Relaxed structures: Ga6AlSb7

In Ga6AlSb7, one Ga atom in 12 (site 5 of 6) was replaced by Si, Zn or Cd. All runs used one cell of 28 atoms, in which the atoms and the lattice relaxed.

Ga6AlSb7 (P1), relaxed in PBEsol:
28
Lattice="0 -8.6624 -0.0084 9.4047 -2.1656 0.0021 -3.9555 4.3408 9.8268" pbc="T T T"
Ga -0.003 -4.332 0.005
Ga -0.003 0 0.009
Sb 7.922 -8.663 0.35
Sb 7.922 -4.332 0.354
Ga 3.472 -6.495 1.402
Ga 3.472 -2.164 1.406
Sb 1.989 -4.33 1.747
Sb 1.989 0.001 1.751
Ga 6.927 -8.66 2.799
Ga 6.927 -4.329 2.803
Sb 5.447 -6.494 3.159
Sb 5.447 -2.163 3.163
Ga 0.993 -4.326 4.195
Ga 0.993 0.005 4.199
Sb -0.489 -6.492 4.541
Sb -0.489 -2.161 4.546
Ga 4.446 -6.491 5.608
Ga 4.446 -2.159 5.613
Sb 2.966 -4.325 5.959
Sb 2.966 0.006 5.963
Al -1.485 -2.159 7.015
Al -1.485 2.173 7.019
Sb 6.422 -6.49 7.369
Sb 6.422 -2.159 7.374
Ga 1.992 -4.323 8.42
Ga 1.992 0.008 8.425
Sb 0.511 -2.157 8.777
Sb 0.511 2.174 8.781

Si substituting for Ga (site 5 of 6) in Ga6AlSb7 (P1), 1 in 12, relaxed in PBEsol:
28
Lattice="-0.001 -8.7126 -0.0102 9.4015 -2.177 0.0162 -3.9386 4.3673 9.8422" pbc="T T T"
Ga -0.009 -0.011 0.042
Ga 0.021 -4.345 0.051
Sb 7.91 -8.706 0.396
Sb 7.922 -4.36 0.357
Ga 3.489 -6.555 1.388
Ga 3.487 -2.153 1.378
Sb 2.045 -4.354 1.77
Sb 1.996 0.003 1.761
Si 6.914 -8.707 2.821
Ga 6.968 -4.355 2.812
Sb 5.473 -6.538 3.169
Sb 5.471 -2.168 3.165
Ga 1 -4.341 4.199
Ga 0.979 -0.004 4.196
Sb -0.516 -6.525 4.536
Sb -0.48 -2.178 4.569
Ga 4.461 -6.549 5.639
Ga 4.436 -2.149 5.632
Sb 2.992 -4.36 5.954
Sb 2.951 0.019 5.967
Al -1.485 -2.167 7.033
Al -1.524 2.184 7.044
Sb 6.418 -6.511 7.419
Sb 6.406 -2.183 7.417
Ga 1.996 -4.343 8.43
Ga 2.003 0.007 8.44
Sb 0.527 -2.166 8.775
Sb 0.526 2.186 8.758

Zn substituting for Ga (site 5 of 6) in Ga6AlSb7 (P1), 1 in 12, relaxed in PBEsol:
28
Lattice="0.0014 -8.6284 0.0018 9.4349 -2.1586 -0.0125 -3.9866 4.3129 9.7867" pbc="T T T"
Sb 7.935 -8.632 0.384
Sb 7.95 -4.313 0.357
Ga 3.483 -6.458 1.422
Ga 3.487 -2.17 1.424
Sb 1.967 -4.313 1.737
Sb 1.99 -0.002 1.736
Zn 6.951 -8.628 2.786
Ga 6.898 -4.316 2.794
Sb 5.478 -6.513 3.137
Sb 5.481 -2.118 3.138
Ga 0.979 -4.332 4.19
Ga 0.993 0.017 4.19
Sb -0.518 -6.476 4.499
Sb -0.501 -2.154 4.513
Ga 4.45 -6.461 5.56
Ga 4.46 -2.173 5.561
Sb 2.96 -4.312 5.941
Sb 2.982 -0.008 5.936
Al -1.499 -2.159 6.984
Al -1.475 2.157 6.968
Sb 6.436 -6.483 7.319
Sb 6.441 -2.151 7.323
Ga 2 -4.317 8.402
Ga 1.984 -0.001 8.391
Sb 0.498 -2.163 8.753
Sb 0.5 2.158 8.757
Ga 5.437 -6.453 9.769
Ga 5.425 -2.179 9.762

Cd substituting for Ga (site 5 of 6) in Ga6AlSb7 (P1), 1 in 12, relaxed in PBEsol:
28
Lattice="0.002 -8.6772 0.0041 9.4836 -2.1715 -0.0134 -4.0089 4.3349 9.8202" pbc="T T T"
Sb 8.027 -8.684 0.262
Sb 7.981 -4.332 0.348
Ga 3.458 -6.476 1.416
Ga 3.468 -2.2 1.428
Sb 1.935 -4.334 1.723
Sb 1.998 -0.004 1.736
Cd 6.998 -8.675 2.802
Ga 6.938 -4.341 2.801
Sb 5.421 -6.465 3.165
Sb 5.431 -2.215 3.175
Ga 1.008 -4.33 4.203
Ga 1.034 -0.014 4.211
Sb -0.504 -2.167 4.533
Sb -0.394 -6.517 4.588
Ga 4.449 -6.487 5.611
Ga 4.488 -2.207 5.625
Sb 2.964 -4.329 5.988
Sb 3.019 -0.025 5.968
Al -1.501 -2.177 7.015
Al -1.459 2.172 7.002
Sb 6.49 -6.53 7.322
Sb -2.971 0.015 7.349
Ga 1.972 -4.347 8.432
Ga 1.982 -0.003 8.417
Sb 0.497 -2.172 8.793
Sb 0.501 2.161 8.81
Ga 5.482 -6.514 9.776
Ga 5.442 -2.169 9.754
